Relaxed structures: Au5CuSn6

Films of Au5CuSn6 with (10-10) faces were cut to different thicknesses. Each has the bulk's composition, and bare surfaces. The in-plane lattice was held at the bulk's, and all atoms relaxed.

Au5CuSn6 (P-3m1), relaxed in PBE:
{"group": "P-3m1", "cell": {"a": 4.383, "c": 16.637}, "sites": [["Au", "1b", 0, 0, 0.5], ["Au", "2c", 0, 0, 0.1572], ["Au", "2c", 0, 0, 0.3289], ["Cu", "1a", 0, 0, 0], ["Sn", "2d", "1/3", "2/3", 0.0734], ["Sn", "2d", "1/3", "2/3", 0.4146], ["Sn", "2d", "1/3", "2/3", 0.756]]}

The (10-10) surface of Au5CuSn6 (P-3m1), 3.8 Å film, relaxed in PBE:
12
Lattice="4.3827 0 0 0 16.6371 0 0 0 15.5308" pbc="T T F"
Sn 0 12.597 6.717
Sn 0 1.222 6.85
Sn 0 6.878 6.814
Au 2.191 2.649 7.687
Cu 2.191 0 7.765
Au 2.191 5.464 7.759
Au 2.191 8.319 7.765
Au 2.191 11.173 7.771
Au 2.191 13.988 7.844
Sn 0 9.759 8.716
Sn 0 15.416 8.681
Sn 0 4.04 8.814

The (10-10) surface of Au5CuSn6 (P-3m1), 7.6 Å film, relaxed in PBE:
24
Lattice="4.3827 0 0 0 16.6371 0 0 0 19.3271" pbc="T T F"
Sn 0 6.936 6.706
Sn 0 12.609 6.73
Sn 0 1.184 6.835
Au 2.191 2.646 7.772
Au 2.191 5.492 7.79
Au 2.191 8.336 7.821
Au 2.191 11.179 7.83
Au 2.191 14.024 7.837
Cu 2.191 0.02 7.891
Sn 0 4.086 8.857
Sn 0 9.745 8.898
Sn 0 15.387 8.913
Sn 2.191 1.25 10.414
Sn 2.191 6.892 10.429
Sn 2.191 12.551 10.47
Cu 0 16.617 11.436
Au 0 2.613 11.49
Au 0 5.458 11.497
Au 0 8.301 11.506
Au 0 11.145 11.537
Au 0 13.991 11.555
Sn 2.191 15.453 12.492
Sn 2.191 4.028 12.597
Sn 2.191 9.701 12.621

The (10-10) surface of Au5CuSn6 (P-3m1), 11.4 Å film, relaxed in PBE:
36
Lattice="4.3827 0 0 0 16.6371 0 0 0 23.1234" pbc="T T F"
Sn 0 6.897 6.671
Sn 0 12.613 6.719
Sn 0 1.166 6.781
Au 2.191 2.622 7.841
Au 2.191 5.464 7.824
Au 2.191 8.324 7.815
Au 2.191 11.152 7.866
Au 2.191 14.017 7.878
Cu 2.191 16.63 7.908
Sn 0 4.059 8.932
Sn 0 9.72 8.965
Sn 0 15.411 8.988
Sn 2.191 1.201 10.365
Sn 2.191 6.907 10.351
Sn 2.191 12.577 10.396
Au 0 2.616 11.525
Au 0 5.47 11.543
Cu 0 0 11.562
Au 0 8.319 11.562
Au 0 11.167 11.581
Au 0 14.021 11.598
Sn 2.191 4.061 12.727
Sn 2.191 9.73 12.772
Sn 2.191 15.436 12.758
Sn 0 1.226 14.136
Sn 0 6.917 14.158
Sn 0 12.579 14.192
Cu 2.191 0.007 15.215
Au 2.191 2.62 15.245
Au 2.191 5.485 15.258
Au 2.191 8.313 15.309
Au 2.191 11.173 15.3
Au 2.191 14.015 15.282
Sn 0 15.471 16.343
Sn 0 4.024 16.404
Sn 0 9.74 16.452
